Crystal record: MoOICl3 (P1)

This crystal was built from WOCl4 (I4) by replacing W by Mo, then replacing 25% of the Cl by I in an ordered pattern.

We optimised the atoms and lattice with plane-wave rev-vdW-DF2 in VASP. We then ran the hybrid HSE06 (VASP) on the result. For comparison we relaxed it with r2SCAN+rVV10 (VASP).

Computing times, on virtual CPUs of a shared Intel Xeon server
Method | k-points | One run
rev-vdW-DF2 (VASP) | 10×10×10 | not given
r2SCAN+rVV10 (VASP) | 10×10×10 | not given
ωB97X (VASP) | 4×4×4 | not given
HSE06 (VASP) | 6×6×6 | not given
PBEsol+DMFT (w2dynamics) | 10×6×6 | 14 min on 8 CPUs
One run is the wall time to compute the 6-atom cell from scratch, at fixed geometry with those k-points, plus any analysis of its bands, orbitals and charges, which differs between methods. Semilocal runs correct the energies, forces and stresses of ωB97X (VASP) for a coarse k-mesh, and a single run's time leaves them out. DMFT's k-points and times are for primitive cells, which can have fewer atoms, and one run covers its bands and all the iterations of its loop.

Spin-orbit coupling is left out of the properties listed below, though the crystal holds I. The formation energy's elemental references include the I2 molecule.

data_MoOICl3
_symmetry_space_group_name_H-M 'P1'
_symmetry_Int_Tables_number 1
_cell_length_a 3.881
_cell_length_b 6.367
_cell_length_c 6.581
_cell_angle_alpha 82.55
_cell_angle_beta 74.54
_cell_angle_gamma 72.79
loop_
_atom_site_label
_atom_site_fract_x
_atom_site_fract_y
_atom_site_fract_z
O1 0.5672 0.0053 0.9903
I1 0.9876 0.7844 0.366
Cl1 0.8061 0.3284 0.161
Cl2 0.1053 0.1972 0.6642
Cl3 0.2762 0.6778 0.8292
Mo1 0.1182 0.0069 0.9894

Method | Band gap (eV) | Formation energy (eV/atom) | Volume per atom (Å³) | Harmonic-mean electron mass (m_e)
rev-vdW-DF2 | 0.41 | −1.167 | 24.91 | 0.950
HSE06 | 0.91 | n/a | n/a | n/a
r2SCAN+rVV10 | 0.53 | −1.208 | 25.15 | n/a

In rev-vdW-DF2 the gap is indirect; the valence edge is mainly I p and Cl p; the conduction edge is mainly Mo d and Cl p. ωB97X typically makes a semiconductor's gap 4.2 eV too wide. The hybrid ωB97X in the program VASP disagrees on the band gap, giving 5.04 eV. Local-orbital LDA in the program SIESTA disagrees on the volume per atom, giving 21.71 Å³. Dynamical mean-field theory (PBEsol+DMFT in w2dynamics; U = 3.7 eV and J = 0.53 eV on Mo d; a static U of 4 eV on Cl p and 3 eV on I p and 8 eV on O p) describes the paramagnet at 600 K. Such results depend on U and J, and a gap is typically 0.6 eV off. The paramagnet is an insulator, whose states are 8% Mo d just below the gap and 58% just above. It has a gap of about 0.4 eV and no large unscreened d moment.